Relaxed structures: Co

Biaxial strain was applied to pure Co in the (0001) plane. Positive strain is tensile. The atoms and the rest of the lattice relaxed, so that the only stress is the imposed one.

Co (P63/mmc), -2% biaxial strain in the (0001) plane, spin-polarized, relaxed in PBEsol (VASP):
{"group": "P6_3/mmc", "cell": {"a": 2.405, "c": 4.006}, "sites": [["Co", "2c", "1/3", "2/3", 0.25]]}

Co (P63/mmc), -1% biaxial strain in the (0001) plane, spin-polarized, relaxed in PBEsol (VASP):
{"group": "P6_3/mmc", "cell": {"a": 2.43, "c": 3.983}, "sites": [["Co", "2c", "1/3", "2/3", 0.25]]}

Co (P63/mmc), +1% biaxial strain in the (0001) plane, spin-polarized, relaxed in PBEsol (VASP):
{"group": "P6_3/mmc", "cell": {"a": 2.479, "c": 3.939}, "sites": [["Co", "2c", "1/3", "2/3", 0.25]]}

Co (P63/mmc), +2% biaxial strain in the (0001) plane, spin-polarized, relaxed in PBEsol (VASP):
{"group": "P6_3/mmc", "cell": {"a": 2.504, "c": 3.918}, "sites": [["Co", "2c", "1/3", "2/3", 0.25]]}

Co (P63/mmc), +2% biaxial strain in the (0001) plane, other dimensions held, spin-polarized, relaxed in PBEsol (VASP):
{"group": "P6_3/mmc", "cell": {"a": 2.504, "c": 3.961}, "sites": [["Co", "2c", "1/3", "2/3", 0.25]]}
